Relaxed structures: Ag2SnSiTe4

The Si and Ag atoms of Ag2SnSiTe4 were arranged in different patterns on the sites that they share. All patterns used one cell of 16 atoms with 6 of these sites, and the atoms and the lattice relaxed.

Ag2SnSiTe4 (Fmm2), relaxed in PBEsol:
{"group": "Fmm2", "cell": {"a": 8.511, "b": 10.055, "c": 11.504}, "sites": [["Ag", "8b", 0.25, 0.25, 0.0009], ["Si", "4a", 0, 0, 0.2392], ["Sn", "4a", 0, 0, 0.7822], ["Te", "8c", 0, 0.2123, 0.352], ["Te", "8d", 0.2395, 0, 0.1048]]}

Ag2SnSiTe4 (C2), relaxed in PBEsol:
{"group": "C2", "cell": {"a": 8.897, "b": 13.222, "c": 6.292, "beta": 134.98}, "sites": [["Ag", "2a", 0, 0.7581, 0], ["Ag", "2b", 0, 0.5079, 0.5], ["Si", "2b", 0, 0.0079, 0.5], ["Sn", "2a", 0, 0.2578, 0], ["Te", "4c", 0.2126, 0.8981, 0.9662], ["Te", "4c", 0.246, 0.6178, 0.4582]]}
